Crystal record: CsGdSe2 (R-3m)

CsGdSe2 was modelled from CsGdS2 (R-3m) by replacing S by Se.

We optimised the atoms and lattice with plane-wave PBEsol in our DFT code, keeping the symmetry. We then ran the hybrid HSE06 (our DFT code) and PBEsol+U (VASP; U = 6 eV on Gd f) on the result.

Computing times, on virtual CPUs of a shared AMD EPYC server
Method | k-points | One run
PBEsol (our DFT code) | 8×8×8 | 66 s on 1 CPU
PBEsol+U (VASP) | 8×8×8 | not given
r2SCAN (VASP) | 8×8×8 | not given
TASK (VASP) | 8×8×8 | not given
HSE06 (our DFT code) | 5×5×5 | 43 s on 4 CPUs
HSE12s (our DFT code) | 5×5×5 | 44 s on 4 CPUs
One run is the wall time to compute the 4-atom cell from scratch, at fixed geometry with those k-points, plus any analysis of its bands, orbitals and charges, which differs between methods.

PBEsol: Without U the 4f levels lie too near the Fermi level. HSE06: An open 4f shell can settle in one of several states, which need not be the lowest. PBEsol+U: An open 4f shell can settle in one of several states. Bulk CsGdSe2 (CsGdSe2) was computed with parallel spins. At its relaxed geometry under PBEsol, the lower of two antiparallel starts ends within 15 meV per magnetic atom, so the true order is left open.

Band gap (eV): PBEsol gives 1.36, HSE06 gives 2.33, PBEsol+U gives 1.47
Formation energy (eV/atom): PBEsol gives −1.753
Spin moment per atom (μB): PBEsol gives 1.75, HSE06 gives 1.75, PBEsol+U gives 1.75
Volume per atom (Å³): PBEsol gives 31.90
Bulk modulus (GPa): PBEsol gives 37
Harmonic-mean hole mass (m_e): PBEsol gives 0.39

In PBEsol the valence edge is mainly Se p; the conduction edge is mainly Gd f.

At 0 K, PBEsol finds no imaginary vibration at the zone centre.

{"space_group": "R-3m (No. 166, hexagonal axes)", "abc_angstrom": [4.233, 4.233, 24.666], "angles": [90, 90, 120], "sites": [["Se", "6c", 0, 0, 0.2294], ["Cs", "3a", 0, 0, 0], ["Gd", "3b", 0, 0, 0.5]]}

Cs has 6 Se at 3.54 Å; Gd has 6 Se at 2.89 Å.